Relaxed structures: Fe5CoNi4

Films of Fe5CoNi4 were cut with (110) or (101) faces. Each has the bulk's composition, and bare surfaces. Indices refer to the conventional cell of the ordered crystal (P4/m). On the tetragonal axes of the simpler crystal in which Co and Ni aren't told apart, (110) is of the type {310} and (101) is of the type {215}. The in-plane lattice was held at the bulk's, and all atoms relaxed.

Fe5CoNi4 (P4/m), spin-polarized, relaxed in PBEsol:
{"group": "P4/m", "cell": {"a": 5.553, "c": 3.491}, "sites": [["Co", "1d", 0.5, 0.5, 0.5], ["Fe", "1a", 0, 0, 0], ["Fe", "4j", 0.2012, 0.4, 0], ["Ni", "4k", 0.0969, 0.7001, 0.5]]}

The (110) surface of Fe5CoNi4 (P4/m), 7.9 Å film, spin-polarized, relaxed in r2SCAN:
20
Lattice="3.4138 0 0 0 8.1193 0 0 0 20.0593" pbc="T T F"
Fe 0 1.014 6.465
Ni 1.707 4.869 6.522
Fe 0 6.499 7.099
Ni 1.707 2.489 7.25
Co 1.707 8.08 7.872
Fe 0 4.053 7.978
Fe 0 1.61 8.817
Ni 1.707 5.66 8.82
Ni 1.707 3.271 9.644
Fe 0 7.285 9.593
Ni 1.707 0.788 10.415
Fe 0 4.894 10.466
Fe 0 2.449 11.242
Ni 1.707 6.519 11.239
Fe 0 0.007 12.081
Co 1.707 4.099 12.187
Ni 1.707 1.571 12.809
Fe 0 5.68 12.96
Ni 1.707 7.31 13.537
Fe 0 3.046 13.594

The (110) surface of Fe5CoNi4 (P4/m), 7.9 Å film, spin-polarized, relaxed in PBEsol:
20
Lattice="3.4912 0 0 0 7.8533 0 0 0 20.0593" pbc="T T F"
Fe 0 0.844 6.619
Ni 1.746 4.695 6.618
Ni 1.746 2.392 7.318
Fe 0 6.259 7.276
Co 1.746 7.826 7.963
Fe 0 3.936 8.093
Fe 0 1.588 8.851
Ni 1.746 5.486 8.875
Fe 0 7.069 9.592
Ni 1.746 3.148 9.682
Ni 1.746 0.778 10.377
Fe 0 4.711 10.467
Fe 0 2.339 11.208
Ni 1.746 6.294 11.184
Fe 0 7.844 11.966
Co 1.746 3.954 12.096
Ni 1.746 1.535 12.741
Fe 0 5.521 12.783
Fe 0 3.082 13.44
Ni 1.746 7.085 13.441

The (101) surface of Fe5CoNi4 (P4/m), 8.9 Å film, spin-polarized, relaxed in r2SCAN:
30
Lattice="5.7412 0 0 0 6.6775 0 0 0 21.2924" pbc="T T F"
Fe 4.555 2.54 6.702
Ni 1.644 6.198 6.652
Ni 5.186 0.293 7.19
Fe 2.322 3.715 7.154
Fe 0.023 4.631 7.658
Co 2.858 1.303 7.77
Ni 0.585 2.31 8.25
Fe 3.465 5.649 8.262
Ni 4.035 3.344 8.86
Fe 1.116 6.604 8.927
Ni 1.728 4.242 9.444
Fe 4.593 0.958 9.491
Ni 5.187 5.242 10.037
Fe 2.29 1.922 10.078
Fe 0 2.895 10.646
Co 2.871 6.234 10.646
Fe 3.451 3.869 11.215
Ni 0.554 0.549 11.256
Ni 4.013 1.548 11.849
Fe 1.148 4.833 11.802
Ni 1.706 2.447 12.432
Fe 4.625 5.864 12.365
Fe 2.276 0.142 13.031
Ni 5.156 3.48 13.042
Co 2.883 4.487 13.522
Fe 5.718 1.16 13.634
Fe 3.419 2.075 14.138
Ni 0.555 5.498 14.103
Fe 1.186 3.25 14.591
Ni 4.097 6.27 14.641

The (101) surface of Fe5CoNi4 (P4/m), 8.9 Å film, spin-polarized, relaxed in PBEsol:
30
Lattice="5.5531 0 0 0 6.5594 0 0 0 21.2924" pbc="T T F"
Fe 4.425 2.722 6.643
Ni 1.627 6.144 6.63
Ni 5.008 0.449 7.148
Fe 2.22 3.803 7.125
Co 2.772 1.439 7.674
Fe 5.543 4.694 7.688
Ni 0.572 2.365 8.232
Fe 3.343 5.663 8.263
Fe 1.105 0.012 8.893
Ni 3.889 3.333 8.876
Ni 1.671 4.226 9.45
Fe 4.429 0.97 9.457
Fe 2.225 1.893 10.047
Ni 5.012 5.179 10.047
Fe 0 2.844 10.646
Co 2.777 6.124 10.646
Ni 0.541 0.509 11.245
Fe 3.328 3.795 11.245
Ni 3.882 1.462 11.843
Fe 1.124 4.718 11.836
Ni 1.664 2.355 12.416
Fe 4.448 5.677 12.399
Fe 2.21 0.025 13.03
Ni 4.981 3.323 13.061
Fe 0.01 0.995 13.605
Co 2.781 4.249 13.619
Ni 0.545 5.239 14.144
Fe 3.333 1.886 14.167
Fe 1.128 2.967 14.649
Ni 3.926 6.104 14.663
